Relaxed structures: Mo3ReS8

Hydrostatic pressure was applied to Mo3ReS8. The atoms and the lattice relaxed at each pressure.

Mo3ReS8 (P-6m2), at 1.5 GPa, relaxed in r2SCAN+D3(BJ) (VASP):
{"group": "P-6m2", "cell": {"a": 3.163, "c": 23.98}, "sites": [["Mo", "1e", "2/3", "1/3", 0], ["Mo", "2h", "1/3", "2/3", 0.2515], ["Re", "1f", "2/3", "1/3", 0.5], ["S", "2h", "1/3", "2/3", 0.0647], ["S", "2h", "1/3", "2/3", 0.4362], ["S", "2i", "2/3", "1/3", 0.1867], ["S", "2i", "2/3", "1/3", 0.3163]]}
